Relaxed structures: AgGaO2

Films of AgGaO2 with (100) faces were cut to different thicknesses. Each has the bulk's composition, and bare surfaces. The in-plane lattice was held at the bulk's, and all atoms relaxed.

The (100) surface of AgGaO2 (Pna21), 5.5 Å film, relaxed in r2SCAN:
16
Lattice="7.1621 0 0 0 5.5054 0 0 0 16.8144" pbc="T T F"
O 5.992 4.909 6.281
O 4.228 1.778 6.943
Ag 6.323 2.796 6.903
O 2.872 4.611 6.885
Ag 0.583 0.285 7.034
Ga 4.486 5.466 7.107
Ga 2.886 2.882 7.333
O 1.279 2.263 7.861
O 4.86 5.016 8.953
Ga 6.467 0.129 9.482
Ga 0.905 2.714 9.707
Ag 4.164 3.038 9.78
Ag 2.742 0.043 9.911
O 6.453 1.858 9.93
O 0.647 4.531 9.871
O 2.41 2.157 10.533

The (100) surface of AgGaO2 (Pna21), 5.5 Å film, relaxed in PBEsol:
16
Lattice="7.0873 0 0 0 5.5584 0 0 0 16.8144" pbc="T T F"
O 6.029 4.924 6.309
O 2.883 4.588 6.809
O 4.201 1.725 6.858
Ag 6.136 2.878 7.03
Ag 0.45 0.497 7.069
Ga 4.461 5.474 7.079
Ga 2.908 2.877 7.328
O 1.282 2.268 7.867
O 4.825 5.047 8.948
Ga 6.452 0.098 9.486
Ga 0.918 2.695 9.735
Ag 3.993 3.276 9.745
Ag 2.593 0.099 9.784
O 6.426 1.809 10.005
O 0.657 4.504 9.956
O 2.485 2.145 10.506

The (100) surface of AgGaO2 (Pna21), 8.2 Å film, relaxed in r2SCAN:
24
Lattice="7.1621 0 0 0 5.5054 0 0 0 19.5399" pbc="T T F"
O 6.032 5.05 6.272
Ag 6.456 2.892 6.783
O 3.007 4.663 6.862
Ag 0.879 5.349 6.852
O 4.353 1.878 7.053
Ga 4.611 0.048 7.22
Ga 2.928 2.917 7.235
O 1.357 2.235 7.769
O 4.766 5.121 9.055
Ga 0.868 2.743 9.512
O 0.633 4.565 9.588
Ag 4.491 2.778 9.677
Ag 2.671 0.025 9.863
O 6.529 1.812 9.952
Ga 6.294 5.495 10.028
O 2.396 2.369 10.485
O 5.805 4.988 11.771
Ga 4.234 0.165 12.305
Ga 2.551 2.8 12.32
O 2.809 4.631 12.487
O 4.155 1.91 12.678
Ag 6.283 2.596 12.688
Ag 0.706 0.139 12.756
O 1.13 2.297 13.268

The (100) surface of AgGaO2 (Pna21), 8.2 Å film, relaxed in PBEsol:
24
Lattice="7.0873 0 0 0 5.5584 0 0 0 19.5399" pbc="T T F"
O 5.968 5.094 6.312
Ag 6.331 2.987 6.938
O 2.948 4.693 6.856
Ag 0.866 5.335 6.888
O 4.304 1.886 7.003
Ga 4.531 0.056 7.246
Ga 2.886 2.942 7.266
O 1.307 2.216 7.758
O 4.665 5.189 9.095
Ga 0.852 2.766 9.504
Ag 4.474 2.857 9.559
O 0.651 4.606 9.575
Ag 2.614 0.077 9.981
O 6.436 1.827 9.965
Ga 6.235 5.546 10.036
O 2.422 2.41 10.445
O 5.78 4.995 11.782
Ga 4.201 0.162 12.274
Ga 2.556 2.835 12.294
O 2.783 4.665 12.537
Ag 0.757 0.208 12.602
O 4.139 1.914 12.684
Ag 6.221 2.556 12.652
O 1.119 2.315 13.228

The (100) surface of AgGaO2 (Pna21), 8.2 Å film, relaxed in HSE06:
24
Lattice="7.1497 0 0 0 5.5131 0 0 0 19.5399" pbc="T T F"
O 6.074 5.083 6.255
Ag 6.429 2.885 6.594
Ag 0.962 5.352 6.699
O 3.062 4.649 6.792
O 4.351 1.866 7.044
Ga 4.647 0.04 7.208
Ga 2.934 2.913 7.181
O 1.355 2.297 7.739
O 4.767 5.122 9.044
Ga 0.87 2.755 9.495
O 0.621 4.569 9.611
Ag 4.498 2.765 9.747
Ag 2.652 0.008 9.793
O 6.529 1.812 9.929
Ga 6.28 5.511 10.045
O 2.383 2.366 10.495
O 5.795 5.054 11.801
Ga 2.503 2.797 12.332
Ga 4.216 0.156 12.359
O 2.799 4.622 12.496
O 4.088 1.893 12.748
Ag 6.188 2.595 12.841
Ag 0.721 0.128 12.946
O 1.075 2.326 13.285

The (100) surface of AgGaO2 (Pna21), 10.9 Å film, relaxed in r2SCAN:
32
Lattice="7.1621 0 0 0 5.5054 0 0 0 22.2655" pbc="T T F"
O 5.986 5.102 6.252
Ag 6.376 2.936 6.734
O 2.966 4.676 6.823
Ag 0.836 5.366 6.857
O 4.292 1.894 7.076
Ga 4.561 0.059 7.219
Ga 2.859 2.935 7.203
O 1.28 2.258 7.718
O 4.727 5.113 9.043
Ga 0.809 2.74 9.467
Ag 4.419 2.792 9.603
O 0.552 4.555 9.561
Ag 2.622 5.445 9.898
O 6.475 1.821 9.965
Ga 6.221 5.499 10.044
O 2.316 2.297 10.447
O 5.897 5.05 11.819
Ga 2.64 2.746 12.222
O 2.894 4.574 12.301
Ag 6.203 2.692 12.368
Ag 0.838 0.039 12.662
O 4.133 1.803 12.704
Ga 4.39 5.493 12.799
O 1.145 2.36 13.222
O 4.861 5.01 14.548
Ga 0.98 2.812 15.047
Ga 6.44 0.182 15.063
O 0.711 4.647 15.19
O 6.547 1.923 15.443
Ag 4.417 2.613 15.409
Ag 2.795 0.183 15.531
O 2.405 2.349 16.013

The (100) surface of AgGaO2 (Pna21), 10.9 Å film, relaxed in PBEsol:
32
Lattice="7.0873 0 0 0 5.5584 0 0 0 22.2655" pbc="T T F"
O 5.964 5.183 6.298
O 2.944 4.718 6.814
Ag 6.268 3.061 6.881
Ag 0.864 5.381 6.903
O 4.268 1.921 7.062
Ga 4.517 0.083 7.251
Ga 2.834 2.977 7.257
O 1.237 2.254 7.701
O 4.652 5.171 9.083
Ga 0.786 2.74 9.464
Ag 4.387 2.867 9.547
O 0.549 4.57 9.573
Ag 2.564 5.46 9.892
O 6.376 1.823 9.999
Ga 6.163 5.54 10.087
O 2.326 2.272 10.403
O 5.87 5.051 11.863
Ga 2.619 2.761 12.179
O 2.833 4.603 12.267
Ag 6.108 2.681 12.373
Ag 0.844 0.088 12.719
O 4.093 1.791 12.693
Ga 4.329 5.519 12.801
O 1.108 2.392 13.183
O 4.781 5.033 14.564
Ga 6.377 0.198 15.009
Ga 0.973 2.862 15.015
O 0.725 4.701 15.204
Ag 2.724 0.282 15.385
Ag 4.408 2.602 15.362
O 6.487 1.939 15.452
O 2.42 2.404 15.968

The (100) surface of AgGaO2 (Pna21), 10.9 Å film, relaxed in HSE06:
32
Lattice="7.1497 0 0 0 5.5131 0 0 0 22.2655" pbc="T T F"
O 5.992 5.113 6.217
Ag 6.331 2.916 6.531
Ag 0.88 5.371 6.701
O 2.988 4.658 6.758
O 4.267 1.876 7.051
Ga 2.843 2.923 7.139
Ga 4.569 0.044 7.193
O 1.256 2.308 7.68
O 4.718 5.116 9.02
Ga 0.803 2.758 9.44
Ag 4.423 2.785 9.604
O 0.541 4.566 9.564
Ag 2.609 5.471 9.898
O 6.472 1.822 9.95
Ga 6.202 5.511 10.041
O 2.306 2.326 10.439
O 5.881 5.083 11.827
Ga 2.627 2.755 12.224
O 2.897 4.579 12.315
Ag 6.184 2.715 12.367
Ag 0.848 0.029 12.662
O 4.115 1.809 12.702
Ga 4.378 0.001 12.825
O 1.143 2.359 13.246
O 4.831 5.065 14.586
Ga 6.417 0.167 15.126
Ga 0.994 2.801 15.072
O 0.693 4.632 15.215
O 6.563 1.901 15.508
Ag 4.454 2.615 15.564
Ag 2.756 0.16 15.735
O 2.417 2.356 16.049

The (100) surface of AgGaO2 (Pna21), 13.6 Å film, relaxed in r2SCAN:
40
Lattice="7.1621 0 0 0 5.5054 0 0 0 24.9911" pbc="T T F"
O 6.069 5.124 6.236
Ag 6.452 2.956 6.709
O 3.049 4.69 6.796
Ag 0.92 5.376 6.84
O 4.372 1.91 7.058
Ga 4.642 0.075 7.203
Ga 2.938 2.95 7.179
O 1.357 2.27 7.687
O 4.801 5.127 9.025
Ga 0.888 2.74 9.439
O 0.617 4.551 9.548
Ag 4.504 2.808 9.572
O 6.556 1.821 9.946
Ag 2.693 5.431 9.892
Ga 6.294 5.501 10.038
O 2.401 2.295 10.413
O 5.944 5.06 11.806
Ga 2.7 2.751 12.185
Ag 6.27 2.726 12.282
O 2.974 4.572 12.267
O 4.188 1.82 12.724
Ag 0.892 5.478 12.709
Ga 4.462 5.504 12.806
O 1.218 2.307 13.185
O 4.761 5.048 14.578
Ga 0.868 2.748 14.953
O 0.606 4.574 15.045
Ag 4.469 2.678 15.099
Ag 2.658 0.056 15.42
O 6.545 1.799 15.443
Ga 6.274 5.493 15.552
O 2.361 2.375 15.966
O 5.805 5.023 17.304
Ga 4.224 0.197 17.812
Ga 2.52 2.828 17.788
O 2.79 4.662 17.933
O 4.113 1.937 18.195
Ag 6.242 2.623 18.151
Ag 0.71 0.203 18.282
O 1.093 2.371 18.755

The (100) surface of AgGaO2 (Pna21), 13.6 Å film, relaxed in PBEsol:
40
Lattice="7.0873 0 0 0 5.5584 0 0 0 24.9911" pbc="T T F"
O 6.072 5.22 6.306
O 3.05 4.745 6.804
Ag 6.36 3.094 6.876
Ag 0.972 5.408 6.912
O 4.369 1.949 7.064
Ga 4.619 0.112 7.256
Ga 2.934 3.005 7.25
O 1.335 2.279 7.68
O 4.744 5.197 9.085
Ga 0.89 2.734 9.45
Ag 4.489 2.898 9.549
O 0.625 4.558 9.59
Ag 2.648 5.423 9.883
O 6.477 1.823 9.982
Ga 6.251 5.545 10.106
O 2.434 2.247 10.375
O 5.943 5.1 11.884
Ga 2.678 2.733 12.156
Ag 6.112 2.783 12.234
O 2.95 4.563 12.226
Ag 0.976 0.004 12.758
O 4.137 1.784 12.765
Ga 4.409 5.512 12.835
O 1.144 2.32 13.107
O 4.654 5.026 14.617
Ga 0.837 2.766 14.885
O 0.61 4.602 15.009
Ag 4.44 2.644 15.109
Ag 2.598 0.119 15.442
O 6.463 1.778 15.401
Ga 6.198 5.513 15.541
O 2.343 2.417 15.906
O 5.753 5.059 17.312
Ga 4.153 0.226 17.741
Ga 2.468 2.891 17.736
O 2.718 4.728 17.927
Ag 0.727 0.315 18.115
Ag 6.115 2.628 18.079
O 4.037 1.966 18.187
O 1.016 2.44 18.685

The (100) surface of AgGaO2 (Pna21), 13.6 Å film, relaxed in HSE06:
40
Lattice="7.1497 0 0 0 5.5131 0 0 0 24.9911" pbc="T T F"
O 6.057 5.124 6.179
Ag 6.401 2.928 6.489
O 3.055 4.669 6.718
Ag 0.945 5.38 6.664
O 4.337 1.887 7.015
Ga 2.91 2.934 7.097
Ga 4.636 0.055 7.159
O 1.326 2.313 7.638
O 4.787 5.127 8.983
Ga 0.88 2.758 9.399
Ag 4.504 2.799 9.543
O 0.606 4.562 9.528
O 6.549 1.821 9.919
Ag 2.678 5.463 9.901
Ga 6.271 5.51 10.012
O 2.389 2.331 10.395
O 5.924 5.082 11.788
Ga 2.691 2.768 12.176
Ag 6.27 2.738 12.258
O 2.973 4.587 12.278
O 4.176 1.83 12.713
Ag 0.879 5.494 12.733
Ga 4.459 0.011 12.816
O 1.225 2.326 13.203
O 4.761 5.088 14.597
Ga 0.879 2.753 14.979
Ag 4.472 2.706 15.09
O 0.6 4.578 15.072
Ag 2.646 0.043 15.448
O 6.544 1.806 15.463
Ga 6.27 0.001 15.592
O 2.363 2.37 16.008
O 5.824 5.069 17.354
Ga 2.514 2.811 17.833
Ga 4.239 0.178 17.894
O 2.813 4.644 17.976
O 4.095 1.912 18.273
Ag 6.204 2.623 18.327
Ag 0.748 0.172 18.502
O 1.093 2.367 18.813
